Relaxed structures: TiS

In TiS, one S atom in 18 was replaced by N or O. All runs used one cell of 36 atoms, in which the atoms and the lattice relaxed.

TiS (P63/mmc), relaxed in BEEF-vdW (VASP):
{"group": "P6_3/mmc", "cell": {"a": 3.266, "c": 6.473}, "sites": [["S", "2d", "1/3", "2/3", 0.75], ["Ti", "2a", 0, 0, 0]]}

TiS (P63/mmc), relaxed in r2SCAN+D3(BJ) (our DFT code):
{"group": "P6_3/mmc", "cell": {"a": 3.241, "c": 6.391}, "sites": [["S", "2d", "1/3", "2/3", 0.75], ["Ti", "2a", 0, 0, 0]]}

N substituting for S in TiS (P63/mmc), 1 in 18, relaxed in r2SCAN (our DFT code):
{"group": "R3m", "cell": {"a": 9.784, "c": 19.036}, "sites": [["N", "3a", 0, 0, 0.9727], ["S", "3a", 0, 0, 0.3052], ["S", "3a", 0, 0, 0.6389], ["S", "9b", 0.2207, 0.4413, 0.1369], ["S", "9b", 0.2208, 0.1104, 0.8054], ["S", "9b", 0.2213, 0.4427, 0.8076], ["S", "18c", 0.0037, 0.335, 0.6388], ["Ti", "9b", 0.0987, 0.1973, 0.0506], ["Ti", "9b", 0.0988, 0.1977, 0.8947], ["Ti", "9b", 0.1072, 0.5536, 0.8891], ["Ti", "9b", 0.1077, 0.5539, 0.3894], ["Ti", "9b", 0.1106, 0.5553, 0.0549], ["Ti", "9b", 0.1109, 0.2217, 0.5548]]}

N substituting for S in TiS (P63/mmc), 1 in 18, relaxed in PBEsol (our DFT code):
{"group": "R3m", "cell": {"a": 9.593, "c": 19.023}, "sites": [["N", "3a", 0, 0, 0.9725], ["S", "3a", 0, 0, 0.3057], ["S", "3a", 0, 0, 0.6385], ["S", "9b", 0.2204, 0.4407, 0.1371], ["S", "9b", 0.2205, 0.1103, 0.8058], ["S", "9b", 0.2212, 0.4425, 0.807], ["S", "18c", 0.0029, 0.3343, 0.6388], ["Ti", "9b", 0.1011, 0.2021, 0.0508], ["Ti", "9b", 0.1012, 0.2025, 0.8945], ["Ti", "9b", 0.1091, 0.5546, 0.8891], ["Ti", "9b", 0.1096, 0.5548, 0.3893], ["Ti", "9b", 0.1098, 0.5549, 0.0551], ["Ti", "9b", 0.1109, 0.2219, 0.5548]]}

N substituting for S in TiS (P63/mmc), 1 in 18, relaxed in BEEF-vdW (VASP):
{"group": "R3m", "cell": {"a": 9.781, "c": 19.203}, "sites": [["N", "3a", 0, 0, 0.9727], ["S", "3a", 0, 0, 0.3051], ["S", "3a", 0, 0, 0.6391], ["S", "9b", 0.2206, 0.4412, 0.1369], ["S", "9b", 0.2208, 0.1104, 0.8055], ["S", "9b", 0.2213, 0.4426, 0.8075], ["S", "18c", 0.0034, 0.3348, 0.6388], ["Ti", "9b", 0.0994, 0.1988, 0.0506], ["Ti", "9b", 0.0995, 0.1991, 0.8947], ["Ti", "9b", 0.1073, 0.5537, 0.889], ["Ti", "9b", 0.1081, 0.5541, 0.3894], ["Ti", "9b", 0.1106, 0.5553, 0.0549], ["Ti", "9b", 0.1107, 0.2215, 0.5548]]}

N substituting for S in TiS (P63/mmc), 1 in 18, relaxed in r2SCAN+D3(BJ) (our DFT code):
{"group": "R3m", "cell": {"a": 9.703, "c": 18.963}, "sites": [["N", "3a", 0, 0, 0.9727], ["S", "3a", 0, 0, 0.3051], ["S", "3a", 0, 0, 0.6391], ["S", "9b", 0.2206, 0.4412, 0.1369], ["S", "9b", 0.2209, 0.1105, 0.8054], ["S", "9b", 0.2212, 0.4424, 0.8077], ["S", "18c", 0.0035, 0.3349, 0.6388], ["Ti", "9b", 0.0993, 0.1987, 0.0507], ["Ti", "9b", 0.0995, 0.1991, 0.8945], ["Ti", "9b", 0.1072, 0.5536, 0.8891], ["Ti", "9b", 0.1077, 0.5538, 0.3895], ["Ti", "9b", 0.1108, 0.5554, 0.0549], ["Ti", "9b", 0.1109, 0.2218, 0.5548]]}

N substituting for S in TiS (P63/mmc), 1 in 18, relaxed in HSE06 (our DFT code):
{"group": "R3m", "cell": {"a": 9.622, "c": 19.136}, "sites": [["N", "3a", 0, 0, 0.9727], ["S", "3a", 0, 0, 0.3049], ["S", "3a", 0, 0, 0.6392], ["S", "9b", 0.2206, 0.4412, 0.1372], ["S", "9b", 0.2209, 0.1104, 0.8053], ["S", "9b", 0.2214, 0.4429, 0.8074], ["S", "18c", 0.003, 0.3347, 0.6388], ["Ti", "9b", 0.0995, 0.199, 0.8946], ["Ti", "9b", 0.0997, 0.1994, 0.0504], ["Ti", "9b", 0.1057, 0.5529, 0.3894], ["Ti", "9b", 0.1069, 0.5534, 0.8891], ["Ti", "9b", 0.11, 0.555, 0.2216], ["Ti", "9b", 0.1105, 0.221, 0.3884]]}

O substituting for S in TiS (P63/mmc), 1 in 18, relaxed in r2SCAN (our DFT code):
{"group": "R3m", "cell": {"a": 9.75, "c": 19.116}, "sites": [["O", "3a", 0, 0, 0.9725], ["S", "3a", 0, 0, 0.3052], ["S", "3a", 0, 0, 0.639], ["S", "9b", 0.2208, 0.4415, 0.1368], ["S", "9b", 0.2212, 0.4424, 0.8081], ["S", "9b", 0.2212, 0.1106, 0.805], ["S", "18c", 0.0045, 0.336, 0.6388], ["Ti", "9b", 0.1013, 0.2026, 0.0528], ["Ti", "9b", 0.1018, 0.2037, 0.8924], ["Ti", "9b", 0.1064, 0.5532, 0.8892], ["Ti", "9b", 0.1071, 0.5535, 0.3895], ["Ti", "9b", 0.1096, 0.5548, 0.0549], ["Ti", "9b", 0.111, 0.2221, 0.5547]]}

O substituting for S in TiS (P63/mmc), 1 in 18, relaxed in PBEsol (our DFT code):
{"group": "R3m", "cell": {"a": 9.568, "c": 19.097}, "sites": [["O", "3a", 0, 0, 0.9726], ["S", "3a", 0, 0, 0.3057], ["S", "3a", 0, 0, 0.6385], ["S", "9b", 0.2206, 0.4411, 0.1372], ["S", "9b", 0.2209, 0.1104, 0.8056], ["S", "9b", 0.2213, 0.4425, 0.8072], ["S", "18c", 0.0033, 0.3351, 0.6389], ["Ti", "9b", 0.1037, 0.2075, 0.0528], ["Ti", "9b", 0.1042, 0.2083, 0.8922], ["Ti", "9b", 0.1092, 0.5546, 0.8892], ["Ti", "9b", 0.1093, 0.5546, 0.0552], ["Ti", "9b", 0.1095, 0.5547, 0.3893], ["Ti", "9b", 0.1109, 0.5554, 0.2214]]}

O substituting for S in TiS (P63/mmc), 1 in 18, relaxed in BEEF-vdW (VASP):
{"group": "R3m", "cell": {"a": 9.748, "c": 19.293}, "sites": [["O", "3a", 0, 0, 0.9725], ["S", "3a", 0, 0, 0.3054], ["S", "3a", 0, 0, 0.6389], ["S", "9b", 0.2207, 0.4415, 0.1369], ["S", "9b", 0.2211, 0.1106, 0.8053], ["S", "9b", 0.2212, 0.4425, 0.8077], ["S", "18c", 0.0039, 0.3356, 0.6389], ["Ti", "9b", 0.1026, 0.2053, 0.0529], ["Ti", "9b", 0.1032, 0.2063, 0.8922], ["Ti", "9b", 0.1076, 0.5538, 0.8892], ["Ti", "9b", 0.1085, 0.5542, 0.3894], ["Ti", "9b", 0.1094, 0.5547, 0.055], ["Ti", "9b", 0.111, 0.222, 0.5547]]}

O substituting for S in TiS (P63/mmc), 1 in 18, relaxed in r2SCAN+D3(BJ) (our DFT code):
{"group": "R3m", "cell": {"a": 9.672, "c": 19.041}, "sites": [["O", "3a", 0, 0, 0.9724], ["S", "3a", 0, 0, 0.3053], ["S", "3a", 0, 0, 0.6389], ["S", "9b", 0.2207, 0.4414, 0.1368], ["S", "9b", 0.2212, 0.1106, 0.8051], ["S", "9b", 0.2212, 0.4424, 0.808], ["S", "18c", 0.0042, 0.3359, 0.6389], ["Ti", "9b", 0.1019, 0.2038, 0.0528], ["Ti", "9b", 0.1024, 0.2048, 0.8923], ["Ti", "9b", 0.1072, 0.5536, 0.8892], ["Ti", "9b", 0.1077, 0.5539, 0.3894], ["Ti", "9b", 0.1094, 0.5547, 0.055], ["Ti", "9b", 0.1111, 0.2221, 0.5547]]}

O substituting for S in TiS (P63/mmc), 1 in 18, relaxed in HSE06 (our DFT code):
{"group": "R3m", "cell": {"a": 9.589, "c": 19.219}, "sites": [["O", "3a", 0, 0, 0.9729], ["S", "3a", 0, 0, 0.3051], ["S", "3a", 0, 0, 0.6391], ["S", "9b", 0.2209, 0.4418, 0.1372], ["S", "9b", 0.2213, 0.1107, 0.8053], ["S", "9b", 0.2214, 0.4429, 0.8075], ["S", "18c", 0.0035, 0.3354, 0.6388], ["Ti", "9b", 0.1029, 0.2057, 0.0528], ["Ti", "9b", 0.1031, 0.2062, 0.8921], ["Ti", "9b", 0.1067, 0.5533, 0.3894], ["Ti", "9b", 0.1074, 0.5537, 0.8891], ["Ti", "9b", 0.1106, 0.5553, 0.2215], ["Ti", "9b", 0.1107, 0.5553, 0.0552]]}
